Crystal record: Ga5P4Sb (Cm)

Ga5P4Sb was modelled from In5P4Sb (Cm; itself made from InP by substitution) by replacing In by Ga.

HSE06: hybrid DFT (our DFT code), gave the structure
r2SCAN: meta-GGA DFT (our DFT code), relaxed for itself
r2SCAN+SOC: meta-GGA DFT (our DFT code), at the HSE06 geometry

Computing times, on virtual CPUs of a shared AMD EPYC server
Method | k-points | One run
HSE06 (our DFT code) | 4×4×4 | 2 min on 2 CPUs
r2SCAN (our DFT code) | 6×6×6 | 2.6 min on 1 CPU
r2SCAN+SOC (our DFT code) | 6×6×6 | 2.4 min on 4 CPUs
HSEsol (our DFT code) | 4×4×4 | 1.9 min on 2 CPUs
G0W0@r2SCAN (VASP) | 3×3×3 | not given
evGW0@r2SCAN (VASP) | 3×3×3 | not given
One run is the wall time to compute the 10-atom cell from scratch, at fixed geometry with those k-points, plus any analysis of its bands, orbitals and charges, which differs between methods. Semilocal runs correct the energies, forces and stresses of HSE06 (our DFT code) and HSEsol (our DFT code) for a coarse k-mesh, and a single run's time leaves them out.

The formation energy's elemental references include orthorhombic P. The HSE06 k-mesh is coarse, which can put its gap about 0.05 eV off.

data_Ga5P4Sb
_symmetry_space_group_name_H-M 'Cm'
_symmetry_Int_Tables_number 8
_cell_length_a 13.111
_cell_length_b 3.955
_cell_length_c 9.694
_cell_angle_alpha 90
_cell_angle_beta 119.47
_cell_angle_gamma 90
loop_
_atom_site_label
_atom_site_fract_x
_atom_site_fract_y
_atom_site_fract_z
P1 0.4042 0 0.8541
P2 0.795 0 0.4456
P3 0.9965 0 0.2372
P4 0.205 0 0.0628
Ga1 0.003 0 0.996
Ga2 0.2151 0 0.8264
Ga3 0.3836 0 0.5964
Ga4 0.5956 0 0.3772
Ga5 0.8032 0 0.2051
Sb1 0.5989 0 0.6492

Method | Band gap (eV) | Formation energy (eV/atom) | Volume per atom (Å³) | Harmonic-mean electron mass (m_e)
HSE06 | 1.50 | −0.428 | 21.88 | n/a
r2SCAN | 1.10 | −0.428 | 21.75 | 0.265
r2SCAN+SOC | 1.08 | n/a | n/a | n/a

In HSE06 the gap is indirect. The self-consistent evGW0@r2SCAN in the program VASP gives a band gap of 1.62 eV. The tight-binding model GFN1-xTB disagrees on the volume per atom, giving 23.59 Å³.

At 0 K, HSE06 finds no imaginary vibration at the zone centre.